Relaxed structures: Ti3NiS6

A uniaxial stress strained Ti3NiS6 along [1-100]. Positive strain is tensile. The atoms and the rest of the lattice relaxed, so that the only stress is the imposed one.

Ti3NiS6 (R-3), relaxed in r2SCAN (VASP):
{"group": "R-3", "cell": {"a": 5.884, "c": 16.93}, "sites": [["Ni", "3a", 0, 0, 0], ["S", "18f", 0.0032, 0.6734, 0.0818], ["Ti", "3b", 0, 0, 0.5], ["Ti", "6c", 0, 0, 0.1714]]}

Ti3NiS6 (R-3), -3% uniaxial strain along [1-100], relaxed in r2SCAN (VASP):
{"group": "P-1", "cell": {"a": 5.76, "b": 5.761, "c": 6.569, "alpha": 64.83, "beta": 64.18, "gamma": 61.84}, "sites": [["Ni", "1a", 0, 0, 0], ["S", "2i", 0.084, 0.7508, 0.7557], ["S", "2i", 0.2492, 0.5906, 0.2447], ["S", "2i", 0.4095, 0.084, 0.7561], ["Ti", "1h", 0.5, 0.5, 0.5], ["Ti", "2i", 0.1708, 0.1719, 0.4876]]}

Ti3NiS6 (R-3), -3% uniaxial strain along [1-100], relaxed in PBEsol (VASP):
{"group": "P-1", "cell": {"a": 5.641, "b": 5.641, "c": 6.462, "alpha": 64.81, "beta": 64.47, "gamma": 61.81}, "sites": [["Ni", "1a", 0, 0, 0], ["S", "2i", 0.0816, 0.7428, 0.763], ["S", "2i", 0.254, 0.5894, 0.2371], ["S", "2i", 0.4141, 0.0789, 0.7634], ["Ti", "1h", 0.5, 0.5, 0.5], ["Ti", "2i", 0.1693, 0.1698, 0.493]]}

Ti3NiS6 (R-3), -1.5% uniaxial strain along [1-100], relaxed in r2SCAN (VASP):
{"group": "P-1", "cell": {"a": 5.821, "b": 5.822, "c": 6.577, "alpha": 64.14, "beta": 63.84, "gamma": 60.91}, "sites": [["Ni", "1a", 0, 0, 0], ["S", "2i", 0.0845, 0.7514, 0.7552], ["S", "2i", 0.2485, 0.5912, 0.245], ["S", "2i", 0.409, 0.0845, 0.7554], ["Ti", "1h", 0.5, 0.5, 0.5], ["Ti", "2i", 0.1711, 0.1716, 0.4869]]}

Ti3NiS6 (R-3), -1.5% uniaxial strain along [1-100], relaxed in PBEsol (VASP):
{"group": "P-1", "cell": {"a": 5.701, "b": 5.701, "c": 6.472, "alpha": 64.21, "beta": 64.03, "gamma": 60.9}, "sites": [["Ni", "1a", 0, 0, 0], ["S", "2i", 0.0813, 0.7444, 0.7624], ["S", "2i", 0.2542, 0.5891, 0.2376], ["S", "2i", 0.4126, 0.0801, 0.7626], ["Ti", "1h", 0.5, 0.5, 0.5], ["Ti", "2i", 0.1695, 0.1697, 0.4921]]}

Ti3NiS6 (R-3), +1.5% uniaxial strain along [1-100], relaxed in r2SCAN (VASP):
{"group": "P-1", "cell": {"a": 5.865, "b": 5.945, "c": 6.56, "alpha": 63.46, "beta": 63.75, "gamma": 60.44}, "sites": [["Ni", "1a", 0, 0, 0], ["S", "2i", 0.0855, 0.4078, 0.7541], ["S", "2i", 0.2473, 0.9148, 0.2458], ["S", "2i", 0.4078, 0.753, 0.7538], ["Ti", "1h", 0.5, 0.5, 0.5], ["Ti", "2i", 0.1715, 0.1724, 0.485]]}

Ti3NiS6 (R-3), +1.5% uniaxial strain along [1-100], relaxed in PBEsol (VASP):
{"group": "P-1", "cell": {"a": 5.745, "b": 5.822, "c": 6.461, "alpha": 90.53, "beta": 116.22, "gamma": 119.56}, "sites": [["Ni", "1a", 0, 0, 0], ["S", "2i", 0.1566, 0.7469, 0.2389], ["S", "2i", 0.1727, 0.9185, 0.7614], ["S", "2i", 0.4915, 0.4103, 0.2386], ["Ti", "1g", 0, 0.5, 0.5], ["Ti", "2i", 0.3402, 0.1705, 0.5097]]}

Ti3NiS6 (R-3), +3% uniaxial strain along [1-100], relaxed in r2SCAN (VASP):
{"group": "P-1", "cell": {"a": 5.848, "b": 6.007, "c": 6.534, "alpha": 63.44, "beta": 64.03, "gamma": 60.88}, "sites": [["Ni", "1a", 0, 0, 0], ["S", "2i", 0.086, 0.4072, 0.7535], ["S", "2i", 0.2467, 0.9146, 0.2462], ["S", "2i", 0.4074, 0.7538, 0.7528], ["Ti", "1h", 0.5, 0.5, 0.5], ["Ti", "2i", 0.1716, 0.1735, 0.4841]]}

Ti3NiS6 (R-3), +3% uniaxial strain along [1-100], relaxed in PBEsol (VASP):
{"group": "P-1", "cell": {"a": 5.73, "b": 5.884, "c": 6.441, "alpha": 91.05, "beta": 116.06, "gamma": 119.14}, "sites": [["Ni", "1a", 0, 0, 0], ["S", "2i", 0.1564, 0.7481, 0.2398], ["S", "2i", 0.1725, 0.9181, 0.7608], ["S", "2i", 0.4907, 0.4095, 0.2392], ["Ti", "1g", 0, 0.5, 0.5], ["Ti", "2i", 0.3413, 0.1715, 0.5106]]}

Ti3NiS6 (R-3), +3% uniaxial strain along [1-100], other dimensions held, relaxed in r2SCAN (VASP):
{"group": "P-1", "cell": {"a": 5.883, "b": 6.016, "c": 6.6, "alpha": 63.31, "beta": 63.53, "gamma": 60.73}, "sites": [["Ni", "1a", 0, 0, 0], ["S", "2i", 0.0853, 0.4068, 0.7517], ["S", "2i", 0.2472, 0.9139, 0.2476], ["S", "2i", 0.4054, 0.7553, 0.7513], ["Ti", "1h", 0.5, 0.5, 0.5], ["Ti", "2i", 0.1715, 0.1729, 0.4842]]}

Ti3NiS6 (R-3), +3% uniaxial strain along [1-100], other dimensions held, relaxed in PBEsol (VASP):
{"group": "P-1", "cell": {"a": 5.762, "b": 5.892, "c": 6.495, "alpha": 63.45, "beta": 63.67, "gamma": 60.73}, "sites": [["Ni", "1a", 0, 0, 0], ["S", "2i", 0.0813, 0.4089, 0.759], ["S", "2i", 0.2537, 0.9174, 0.2405], ["S", "2i", 0.4072, 0.7494, 0.7586], ["Ti", "1h", 0.5, 0.5, 0.5], ["Ti", "2i", 0.1698, 0.1712, 0.4891]]}
